In2GaBAs4 (Pmm2)

The starting structure is that of GaAs (F-43m), with 1/2 of the Ga replaced by In and 1/4 of the Ga replaced by B in one ordered arrangement.

r2SCAN: meta-GGA DFT (our DFT code), gave the structure
HSE06: hybrid DFT (VASP), at the r2SCAN geometry
PBEsol: plane-wave DFT (VASP), relaxed for itself

Computing times, on virtual CPUs of a shared AMD EPYC server
Method | k-points | One run
r2SCAN (our DFT code) | 9×4×6 | 3.5 min on 1 CPU
PBEsol (VASP) | 9×4×6 | not given
SCAN+rVV10 (VASP) | 9×4×6 | not given
r2SCAN+D4 (our DFT code) | 9×4×6 | 2 min on 1 CPU
Hartree-Fock (VASP) | 5×3×3 | not given
HSE06 (VASP) | 8×4×6 | not given
One run is the wall time to compute the 8-atom cell from scratch, at fixed geometry with those k-points, plus any analysis of its bands, orbitals and charges, which differs between methods. HSE06 (VASP) takes its exact exchange from every second k-point along each axis.

For the thermal conductivity, force constants were fitted to randomly displaced supercells, with k-meshes of their own, for the phonons' Boltzmann equation with three-phonon, four-phonon and isotope scattering. The crystal is perfect, ordered and at its 0 K volume, and conduction and scattering by electrons are left out. With r2SCAN or PBEsol, half of about 90 measured crystals came within a fifth and nine in ten within a factor of 2, not counting the softest and most anharmonic, for which no value is given. A random alloy can conduct several times less than an ordered one, and tens of times less if its masses differ widely. A learned potential lacks long-range dipole forces, and is typically 10 to 25% from DFT.

The crystal is orthorhombic (Pmm2). Its primitive cell in POSCAR format:
In2GaBAs4
1.0
3.9654 0 0
0 7.9492 0
0 0 5.813
B Ga As In
1 1 4 2
Direct
0 0 0.014
0 0.5 0.9918
0.5 0 0.8211
0 0.7763 0.2112
0.5 0.5 0.7488
0 0.2237 0.2112
0.5 0.7701 0.5009
0.5 0.2299 0.5009

At 0 K, r2SCAN finds no imaginary vibration at the zone centre.

Method | Band gap (eV) | Formation energy (eV/atom) | Volume per atom (Å³) | Mean lattice thermal conductivity at 300 K (W/(m K))
r2SCAN | 0.15 | −0.153 | 22.90 | 13.0
HSE06 | 0.59 | n/a | n/a | n/a
PBEsol | 0.00 | −0.016 | 22.68 | n/a

The r2SCAN gap is so narrow that the bands may be crossed or inverted. The tight-binding model GFN1-xTB has no result, as it failed a test of convergence.